Relaxed structures: Hg2GeSe4

The Ge and Hg atoms of Hg2GeSe4 were arranged in different patterns on the sites that they share. All patterns used one cell of 14 atoms with 6 of these sites, and the atoms and the lattice relaxed.

Hg2GeSe4 (C2), relaxed in LDA (VASP):
{"group": "C2", "cell": {"a": 7.966, "b": 11.111, "c": 5.632, "beta": 134.99}, "sites": [["Ge", "2b", 0, 0.75, 0.5], ["Hg", "2a", 0, 0.5, 0], ["Hg", "2b", 0, 0.25, 0.5], ["Se", "4c", 0.1878, 0.8853, 0.9562], ["Se", "4c", 0.2319, 0.1147, 0.4197]]}

Hg2GeSe4 (Fmm2), relaxed in LDA (VASP):
{"group": "Fmm2", "cell": {"a": 8.362, "b": 8.365, "c": 10.659}, "sites": [["Ge", "4a", 0, 0, 0.4782], ["Hg", "8b", 0.25, 0.25, 0.2281], ["Se", "8c", 0, 0.2466, 0.8783], ["Se", "8d", 0.2465, 0, 0.0781]]}
